Relaxed structures: TiZn

One point defect at a time was put into TiZn: Ti vacancy; Zn-on-Ti antisite; Zn vacancy. The perfect cell has 32 atoms. Its lattice was held, and the atoms relaxed.

A neutral Zn-on-Ti antisite in TiZn (Pm-3m), 32-atom cell, spin-polarized, relaxed in PBEsol (GPAW):
{"group": "Fm-3m", "cell": {"a": 12.396}, "sites": [["Ti", "4b", 0, 0, 0.5], ["Ti", "8c", 0.25, 0.25, 0.25], ["Ti", "24d", 0, 0.25, 0.25], ["Ti", "24e", 0, 0, 0.2468], ["Zn", "4a", 0, 0, 0], ["Zn", "32f", 0.1234, 0.1234, 0.1234], ["Zn", "32f", 0.124, 0.124, 0.376]]}
